Relaxed structures: Te3Cl2

In Te3Cl2, every Te atom was replaced by S or Se. Each began in the structure of Te3Cl2, and the atoms and the lattice relaxed within its symmetry.

Te3Cl2 (P21/c), relaxed in r2SCAN+D3(BJ) (VASP):
{"group": "P2_1/c", "cell": {"a": 7.13, "b": 8.683, "c": 11.35, "beta": 118.17}, "sites": [["Cl", "4e", 0.219, 0.0138, 0.1689], ["Cl", "4e", 0.2433, 0.5101, 0.9863], ["Te", "4e", 0.0093, 0.746, 0.9151], ["Te", "4e", 0.3006, 0.1593, 0.8546], ["Te", "4e", 0.3058, 0.6473, 0.3305]]}

Te3Cl2 (P21/c), relaxed in PBE+D3(BJ) (VASP):
{"group": "P2_1/c", "cell": {"a": 7.041, "b": 8.592, "c": 11.206, "beta": 117.77}, "sites": [["Cl", "4e", 0.2206, 0.0098, 0.1696], ["Cl", "4e", 0.2479, 0.5054, 0.9921], ["Te", "4e", 0.0077, 0.745, 0.9156], ["Te", "4e", 0.3061, 0.1645, 0.8619], ["Te", "4e", 0.3122, 0.6476, 0.3307]]}

S3Cl2 (P21/c), relaxed in PBE+D3(BJ) (VASP):
{"group": "P2_1/c", "cell": {"a": 6.857, "b": 7.437, "c": 10.538, "beta": 118.53}, "sites": [["Cl", "4e", 0.2426, 0.5353, 0.9829], ["Cl", "4e", 0.2535, 0.0161, 0.1718], ["S", "4e", 0.0012, 0.2436, 0.1], ["S", "4e", 0.2312, 0.1385, 0.8242], ["S", "4e", 0.2325, 0.6193, 0.3227]]}

Se3Cl2 (P21/c), relaxed in PBE+D3(BJ) (VASP):
{"group": "P2_1/c", "cell": {"a": 6.965, "b": 7.895, "c": 10.903, "beta": 120.56}, "sites": [["Cl", "4e", 0.2404, 0.0113, 0.1703], ["Cl", "4e", 0.2414, 0.5117, 0.9875], ["Se", "4e", 0.0046, 0.7496, 0.9053], ["Se", "4e", 0.2699, 0.6396, 0.3288], ["Se", "4e", 0.2748, 0.145, 0.8427]]}
